Relaxed structures: Pd14AuBi

One point defect at a time was put into Pd14AuBi: Pd vacancy (site 1 of 5); Pd vacancy (site 2 of 5); H interstitial. The perfect cell has 32 atoms. Its lattice was held, and the atoms relaxed.

Pd14AuBi (P4/mmm), relaxed in r2SCAN:
{"group": "P4/mmm", "cell": {"a": 5.614, "c": 7.912}, "sites": [["Au", "1b", 0, 0, 0.5], ["Bi", "1d", 0.5, 0.5, 0.5], ["Pd", "1a", 0, 0, 0], ["Pd", "1c", 0.5, 0.5, 0], ["Pd", "2e", 0, 0.5, 0.5], ["Pd", "2f", 0, 0.5, 0], ["Pd", "8r", 0.2487, 0.2487, 0.2446]]}

Pd14AuBi (P4/mmm), relaxed in PBEsol:
{"group": "P4/mmm", "cell": {"a": 5.564, "c": 7.854}, "sites": [["Au", "1b", 0, 0, 0.5], ["Bi", "1d", 0.5, 0.5, 0.5], ["Pd", "1a", 0, 0, 0], ["Pd", "1c", 0.5, 0.5, 0], ["Pd", "2e", 0, 0.5, 0.5], ["Pd", "2f", 0, 0.5, 0], ["Pd", "8r", 0.2484, 0.2484, 0.2442]]}

Pd14AuBi (P4/mmm), relaxed in r2SCAN+SOC:
{"group": "P4/mmm", "cell": {"a": 5.617, "c": 7.897}, "sites": [["Au", "1b", 0, 0, 0.5], ["Bi", "1d", 0.5, 0.5, 0.5], ["Pd", "1a", 0, 0, 0], ["Pd", "1c", 0.5, 0.5, 0], ["Pd", "2e", 0, 0.5, 0.5], ["Pd", "2f", 0, 0.5, 0], ["Pd", "8r", 0.2485, 0.2485, 0.2447]]}

A neutral Pd vacancy (site 1 of 5) in Pd14AuBi (P4/mmm), 32-atom cell, relaxed in r2SCAN:
{"group": "I4/mmm", "cell": {"a": 7.94, "c": 15.824}, "sites": [["Au", "4e", 0, 0, 0.2495], ["Bi", "4d", 0, 0.5, 0.25], ["Pd", "2b", 0, 0, 0.5], ["Pd", "4c", 0, 0.5, 0], ["Pd", "8f", 0.25, 0.25, 0.25], ["Pd", "8h", 0.2495, 0.2495, 0.5], ["Pd", "16n", 0, 0.2426, 0.1179], ["Pd", "16n", 0, 0.2511, 0.3776]]}

A neutral Pd vacancy (site 1 of 5) in Pd14AuBi (P4/mmm), 32-atom cell, relaxed in PBEsol:
{"group": "I4/mmm", "cell": {"a": 7.869, "c": 15.708}, "sites": [["Au", "4e", 0, 0, 0.2494], ["Bi", "4d", 0, 0.5, 0.25], ["Pd", "2b", 0, 0, 0.5], ["Pd", "4c", 0, 0.5, 0], ["Pd", "8f", 0.25, 0.25, 0.25], ["Pd", "8h", 0.2494, 0.2494, 0.5], ["Pd", "16n", 0, 0.2426, 0.1179], ["Pd", "16n", 0, 0.2506, 0.3778]]}

A neutral Pd vacancy (site 1 of 5) in Pd14AuBi (P4/mmm), 32-atom cell, relaxed in r2SCAN+SOC:
{"group": "I4/mmm", "cell": {"a": 7.943, "c": 15.794}, "sites": [["Au", "4e", 0, 0, 0.2499], ["Bi", "4d", 0, 0.5, 0.25], ["Pd", "2b", 0, 0, 0.5], ["Pd", "4c", 0, 0.5, 0], ["Pd", "8f", 0.25, 0.25, 0.25], ["Pd", "8h", 0.2495, 0.2495, 0.5], ["Pd", "16n", 0, 0.2418, 0.118], ["Pd", "16n", 0, 0.2513, 0.3776]]}

A neutral Pd vacancy (site 2 of 5) in Pd14AuBi (P4/mmm), 32-atom cell, relaxed in r2SCAN:
{"group": "I4/mmm", "cell": {"a": 7.94, "c": 15.824}, "sites": [["Au", "4d", 0, 0.5, 0.25], ["Bi", "4e", 0, 0, 0.2502], ["Pd", "2b", 0, 0, 0.5], ["Pd", "4c", 0, 0.5, 0], ["Pd", "8f", 0.25, 0.25, 0.25], ["Pd", "8h", 0.2483, 0.2483, 0], ["Pd", "16n", 0, 0.2472, 0.1199], ["Pd", "16n", 0, 0.253, 0.3783]]}

A neutral Pd vacancy (site 2 of 5) in Pd14AuBi (P4/mmm), 32-atom cell, relaxed in PBEsol:
{"group": "I4/mmm", "cell": {"a": 7.869, "c": 15.708}, "sites": [["Au", "4d", 0, 0.5, 0.25], ["Bi", "4e", 0, 0, 0.2502], ["Pd", "2b", 0, 0, 0.5], ["Pd", "4c", 0, 0.5, 0], ["Pd", "8f", 0.25, 0.25, 0.25], ["Pd", "8h", 0.2485, 0.2485, 0], ["Pd", "16n", 0, 0.2475, 0.1197], ["Pd", "16n", 0, 0.2532, 0.3784]]}

A neutral Pd vacancy (site 2 of 5) in Pd14AuBi (P4/mmm), 32-atom cell, relaxed in r2SCAN+SOC:
{"group": "I4/mmm", "cell": {"a": 7.943, "c": 15.794}, "sites": [["Au", "4d", 0, 0.5, 0.25], ["Bi", "4e", 0, 0, 0.2504], ["Pd", "2b", 0, 0, 0.5], ["Pd", "4c", 0, 0.5, 0], ["Pd", "8f", 0.25, 0.25, 0.25], ["Pd", "8h", 0.2485, 0.2485, 0], ["Pd", "16n", 0, 0.247, 0.12], ["Pd", "16n", 0, 0.2535, 0.3783]]}

A neutral H interstitial in Pd14AuBi (P4/mmm), 32-atom cell, relaxed in r2SCAN:
{"group": "Fmm2", "cell": {"a": 11.229, "b": 11.229, "c": 15.824}, "sites": [["Au", "8c", 0, 0.2493, 0.512], ["Bi", "8d", 0.2491, 0, 0.5124], ["H", "4a", 0, 0, 0.8762], ["Pd", "4a", 0, 0, 0.013], ["Pd", "4a", 0, 0, 0.2619], ["Pd", "4a", 0, 0, 0.5116], ["Pd", "4a", 0, 0, 0.7599], ["Pd", "8b", 0.25, 0.25, 0.0117], ["Pd", "8b", 0.25, 0.25, 0.2616], ["Pd", "8c", 0, 0.2488, 0.2614], ["Pd", "8d", 0.2489, 0, 0.261], ["Pd", "16e", 0.1243, 0.1258, 0.1394], ["Pd", "16e", 0.1243, 0.1255, 0.384], ["Pd", "16e", 0.1246, 0.1259, 0.6392], ["Pd", "16e", 0.1255, 0.1265, 0.8842]]}

A neutral H interstitial in Pd14AuBi (P4/mmm), 32-atom cell, relaxed in PBEsol:
{"group": "Fmm2", "cell": {"a": 11.129, "b": 11.129, "c": 15.708}, "sites": [["Au", "8c", 0, 0.2493, 0.5118], ["Bi", "8d", 0.2491, 0, 0.5122], ["H", "4a", 0, 0, 0.8813], ["Pd", "4a", 0, 0, 0.0126], ["Pd", "4a", 0, 0, 0.2616], ["Pd", "4a", 0, 0, 0.5116], ["Pd", "4a", 0, 0, 0.7599], ["Pd", "8b", 0.25, 0.25, 0.0117], ["Pd", "8b", 0.25, 0.25, 0.2613], ["Pd", "8c", 0, 0.2489, 0.2613], ["Pd", "8d", 0.2489, 0, 0.2609], ["Pd", "16e", 0.1241, 0.1255, 0.3837], ["Pd", "16e", 0.1242, 0.1259, 0.1393], ["Pd", "16e", 0.1245, 0.126, 0.6394], ["Pd", "16e", 0.1256, 0.127, 0.8837]]}

A neutral H interstitial in Pd14AuBi (P4/mmm), 32-atom cell, relaxed in r2SCAN+SOC:
{"group": "Fmm2", "cell": {"a": 11.233, "b": 11.233, "c": 15.794}, "sites": [["Au", "8c", 0, 0.2493, 0.512], ["Bi", "8d", 0.2491, 0, 0.5124], ["H", "4a", 0, 0, 0.8764], ["Pd", "4a", 0, 0, 0.0128], ["Pd", "4a", 0, 0, 0.2618], ["Pd", "4a", 0, 0, 0.5118], ["Pd", "4a", 0, 0, 0.76], ["Pd", "8b", 0.25, 0.25, 0.0117], ["Pd", "8b", 0.25, 0.25, 0.2616], ["Pd", "8c", 0, 0.2488, 0.2614], ["Pd", "8d", 0.2488, 0, 0.261], ["Pd", "16e", 0.1241, 0.1255, 0.3842], ["Pd", "16e", 0.1242, 0.1258, 0.1392], ["Pd", "16e", 0.1246, 0.1261, 0.6392], ["Pd", "16e", 0.1255, 0.1267, 0.8842]]}
